Relaxed structures: LaYAl2O6

Hydrostatic pressure was applied to LaYAl2O6. The atoms and the lattice relaxed at each pressure.

LaYAl2O6 (I-42m), at 4 GPa, relaxed in PBEsol (GPAW):
{"group": "I-42m", "cell": {"a": 5.23, "c": 7.519}, "sites": [["Al", "4d", 0, 0.5, 0.25], ["La", "2a", 0, 0, 0], ["O", "4c", 0, 0.5, 0], ["O", "8i", 0.1988, 0.1988, 0.7373], ["Y", "2b", 0, 0, 0.5]]}

LaYAl2O6 (I-42m), at 8 GPa, relaxed in PBEsol (GPAW):
{"group": "I-42m", "cell": {"a": 5.197, "c": 7.484}, "sites": [["Al", "4d", 0, 0.5, 0.25], ["La", "2a", 0, 0, 0], ["O", "4c", 0, 0.5, 0], ["O", "8i", 0.1994, 0.1994, 0.7373], ["Y", "2b", 0, 0, 0.5]]}

LaYAl2O6 (I-42m), at 12 GPa, relaxed in PBEsol (GPAW):
{"group": "I-42m", "cell": {"a": 5.167, "c": 7.451}, "sites": [["Al", "4d", 0, 0.5, 0.25], ["La", "2a", 0, 0, 0], ["O", "4c", 0, 0.5, 0], ["O", "8i", 0.1999, 0.1999, 0.7373], ["Y", "2b", 0, 0, 0.5]]}

LaYAl2O6 (I-42m), at 16 GPa, relaxed in PBEsol (GPAW):
{"group": "I-42m", "cell": {"a": 5.139, "c": 7.419}, "sites": [["Al", "4d", 0, 0.5, 0.25], ["La", "2a", 0, 0, 0], ["O", "4c", 0, 0.5, 0], ["O", "8i", 0.2004, 0.2004, 0.7373], ["Y", "2b", 0, 0, 0.5]]}
